Relaxed structures: AgCl

Films of AgCl with (11-20) faces were cut to different thicknesses. Each has the bulk's composition, and bare surfaces. The in-plane lattice was held at the bulk's, and all atoms relaxed.

The (11-20) surface of AgCl (R3m), 4.2 Å film, relaxed in PBEsol:
16
Lattice="13.7022 0.001 0 -1.2746 7.124 0 0 0 15.0895" pbc="T T F"
Cl -0.051 5.633 6.082
Cl 7.783 0.287 6.486
Cl 11.017 2.791 6.529
Cl 3.83 2.273 6.573
Ag 2.94 0.055 6.945
Ag 6.191 2.016 7.188
Ag 10.064 0.571 7.315
Ag -0.43 3.573 7.357
Ag 0.208 0.011 7.732
Ag 9.427 4.133 7.774
Ag 5.554 5.578 7.901
Ag 2.303 3.617 8.144
Cl 3.193 5.835 8.516
Cl 7.145 3.849 8.603
Cl 10.379 6.353 8.561
Cl 0.587 2.071 9.008

The (11-20) surface of AgCl (R3m), 6.3 Å film, relaxed in PBEsol:
24
Lattice="13.7022 0.001 0 -1.2746 7.124 0 0 0 17.179" pbc="T T F"
Cl 6.327 6.723 6.19
Cl -0.277 6.202 6.266
Cl 10.499 2.984 6.43
Cl 4.32 1.993 6.545
Ag 9.523 0.83 7.172
Ag 6.77 1.725 7.182
Ag 12.622 4.043 7.18
Ag 1.882 7.046 7.18
Cl 0.424 2.49 8.59
Ag 2.965 2.705 8.59
Cl 7.288 3.729 8.59
Ag 9.975 4.222 8.59
Cl 3.326 5.432 8.59
Ag 5.979 6.259 8.59
Ag -0.826 6.787 8.59
Cl 10.055 6.754 8.59
Ag 9.523 0.83 10.007
Ag 6.77 1.725 9.997
Ag 12.622 4.043 9.999
Ag 1.882 7.046 9.999
Cl 4.32 1.993 10.634
Cl 10.499 2.984 10.749
Cl -0.277 6.202 10.913
Cl 6.327 6.723 10.989

The (11-20) surface of AgCl (R3m), 6.3 Å film, relaxed in r2SCAN:
24
Lattice="13.7118 -0.0589 0 -1.3067 7.303 0 0 0 17.179" pbc="T T F"
Cl -0.313 6.336 6.245
Cl 6.284 6.88 6.168
Cl 10.488 3.011 6.395
Cl 4.293 2.057 6.479
Ag 9.573 0.798 7.134
Ag 1.88 7.236 7.142
Ag 6.779 1.74 7.153
Ag 12.671 4.057 7.153
Cl 0.414 2.514 8.59
Ag 3.017 2.82 8.59
Cl 7.22 3.779 8.59
Ag 9.937 4.244 8.59
Cl 3.254 5.554 8.59
Ag 5.898 6.347 8.59
Cl 10.022 6.828 8.59
Ag -0.898 7.001 8.59
Ag 9.573 0.798 10.045
Ag 6.779 1.74 10.026
Ag 12.671 4.057 10.026
Ag 1.88 7.236 10.037
Cl 4.293 2.057 10.7
Cl 10.488 3.011 10.784
Cl -0.313 6.336 10.934
Cl 6.284 6.88 11.011

The (11-20) surface of AgCl (R3m), 8.4 Å film, relaxed in PBEsol:
32
Lattice="13.7022 0.001 0 -1.2746 7.124 0 0 0 19.2685" pbc="T T F"
Cl -0.088 6.301 6.262
Cl 10.289 3.28 6.508
Cl 6.61 6.81 6.56
Cl 4.375 1.775 6.972
Ag 12.32 4.443 7.103
Ag 9.645 1.145 7.521
Ag 1.931 6.825 7.645
Ag 6.754 1.513 7.772
Ag 0.478 0.13 8.452
Cl 0.117 2.764 8.491
Cl 10.262 6.829 8.459
Ag 2.56 2.366 8.646
Cl 3.269 4.958 8.611
Ag 5.625 5.701 8.617
Cl 7.314 3.712 8.845
Ag 9.833 4.347 8.805
Cl 7.951 0.15 10.423
Ag 10.47 0.785 10.464
Ag 1.922 5.928 10.622
Cl 3.906 1.396 10.657
Ag 6.263 2.139 10.652
Cl 10.9 3.267 10.81
Ag -0.159 3.692 10.817
Cl -0.52 6.326 10.777
Ag 6.116 5.075 11.496
Ag 2.568 3.263 11.623
Ag 9.008 4.707 11.747
Ag 12.957 0.881 12.165
Cl 3.738 5.337 12.297
Cl 7.247 3.248 12.708
Cl 9.652 6.842 12.761
Cl 0.55 2.739 13.007

The (11-20) surface of AgCl (R3m), 10.4 Å film, relaxed in PBEsol:
40
Lattice="13.7022 0.001 0 -1.2746 7.124 0 0 0 21.358" pbc="T T F"
Cl 3.825 1.866 6.132
Cl 0.211 6.063 6.642
Cl 10.896 3.392 6.749
Cl 7.835 0.39 6.78
Ag 5.884 1.781 7.545
Ag 2.506 6.917 7.465
Ag 9.909 1.389 7.743
Ag -0.583 4.01 7.749
Ag 5.26 6.17 8.332
Ag 12.28 6.72 8.363
Ag 3.177 2.397 8.492
Ag 9.273 4.093 8.511
Cl 6.811 3.856 8.668
Cl 0.632 2.121 8.784
Cl 3.166 5.02 8.88
Cl 9.861 6.631 8.852
Ag 9.798 1.006 10.679
Cl 4.318 1.849 10.679
Ag 7.096 2.285 10.679
Cl 10.657 3.312 10.679
Ag -0.467 3.484 10.679
Cl -0.284 5.991 10.679
Ag 2.079 6.71 10.679
Cl 6.302 6.978 10.679
Cl 3.166 5.02 12.478
Cl 9.861 6.631 12.506
Cl 0.632 2.121 12.574
Cl 6.811 3.856 12.69
Ag 9.273 4.093 12.847
Ag 3.177 2.397 12.866
Ag 5.26 6.17 13.026
Ag 12.28 6.72 12.995
Ag 9.909 1.389 13.615
Ag -0.583 4.01 13.609
Ag 5.884 1.781 13.813
Ag 2.506 6.917 13.893
Cl 7.835 0.39 14.578
Cl 10.896 3.392 14.609
Cl 0.211 6.063 14.716
Cl 3.825 1.866 15.226

The (11-20) surface of AgCl (R3m), 10.4 Å film, relaxed in r2SCAN:
40
Lattice="13.7118 -0.0589 0 -1.3067 7.303 0 0 0 21.358" pbc="T T F"
Cl 3.834 1.95 6.055
Cl 0.158 6.222 6.479
Cl 10.939 3.476 6.64
Cl 7.893 0.349 6.708
Ag 2.469 7.113 7.337
Ag 5.949 1.788 7.438
Ag 10.026 1.415 7.638
Ag -0.442 4.107 7.635
Ag 5.261 6.281 8.283
Ag 12.278 6.775 8.301
Ag 3.149 2.468 8.433
Ag 9.27 4.165 8.398
Cl 6.765 3.926 8.627
Cl 0.565 2.129 8.767
Cl 3.073 5.161 8.778
Cl 9.806 6.745 8.804
Ag 9.841 0.897 10.679
Cl 4.218 1.845 10.679
Ag 7.007 2.345 10.679
Cl 10.517 3.317 10.679
Ag -0.562 3.523 10.679
Cl -0.38 6.075 10.679
Ag 2.05 6.787 10.679
Cl 6.182 7.176 10.679
Cl 0.565 2.129 12.591
Cl 3.073 5.161 12.58
Cl 9.806 6.745 12.554
Cl 6.765 3.926 12.731
Ag 3.149 2.468 12.925
Ag 9.27 4.165 12.96
Ag 5.261 6.281 13.075
Ag 12.278 6.775 13.057
Ag 10.026 1.415 13.72
Ag -0.442 4.107 13.723
Ag 5.949 1.788 13.92
Ag 2.469 7.113 14.021
Cl 7.893 0.349 14.65
Cl 10.939 3.476 14.718
Cl 0.158 6.222 14.879
Cl 3.834 1.95 15.303
